Computed properties of Ba3MgRh2O8 (P-3m1)

Ba3MgRh2O8 was derived from Ba3CaCo2O8 (P-3m1) by replacing Co by Rh, then replacing Ca by Mg.

Structure relaxed by r2SCAN in the program VASP. Relaxed separately: PBEsol (VASP) and the machine-learned potential MACE-MPA-0.

Computing times, on virtual CPUs of a shared Intel Xeon server
Method | k-points | One run
r2SCAN (VASP) | 6×6×4 | not given
r2SCAN (GPAW) | 6×6×4 | 4.9 min on 8 CPUs
PBEsol (VASP) | 6×6×4 | not given
MS-PBEl (VASP) | 6×6×4 | not given
HSE06 (VASP) | 4×4×2 | not given
MACE-MPA-0 | n/a | under 1 s on 1 CPU
PBEsol+DMFT (w2dynamics) | 8×8×4 | not given
One run is the wall time to compute the 14-atom cell from scratch, at fixed geometry with those k-points, plus any analysis of its bands, orbitals and charges, which differs between methods. DMFT's k-points and times are for primitive cells, which can have fewer atoms, and one run covers its bands and all the iterations of its loop.

A machine-learned potential finds that this structure, once disturbed, distorts and gains at least 124 meV per atom.

Property | Method and value
Formation energy (eV/atom) | r2SCAN gives −1.910, PBEsol gives −1.774, MACE-MPA-0 gives −1.823
Volume per atom (Å³) | r2SCAN gives 15.39, PBEsol gives 15.02, MACE-MPA-0 gives 16.14

It has no band gap in r2SCAN. Dynamical mean-field theory (PBEsol+DMFT in w2dynamics; U = 4.5 eV and J = 0.67 eV on Rh d; a static U of 8 eV on O p) describes the paramagnet at 600 K. Such results depend on U and J, and some true Mott insulators stay metals. The paramagnet is a bad metal, in which d electrons of Rh scatter too strongly to form quasiparticles, so it has no mass enhancement. It has no large unscreened d moment.

At 0 K, MACE-MPA-0 finds it unstable, with imaginary vibration at the zone centre (down to 164i cm⁻¹).

{"space_group": "P-3m1 (No. 164)", "abc_angstrom": [5.667, 5.667, 7.748], "angles": [90, 90, 120], "sites": [["O", "2d", 0.3333, 0.6667, 0.0364], ["O", "6i", 0.335, 0.1675, 0.334], ["Mg", "1b", 0, 0, 0.5], ["Rh", "2d", 0.6667, 0.3333, 0.1994], ["Ba", "1a", 0, 0, 0], ["Ba", "2d", 0.3333, 0.6667, 0.3671]]}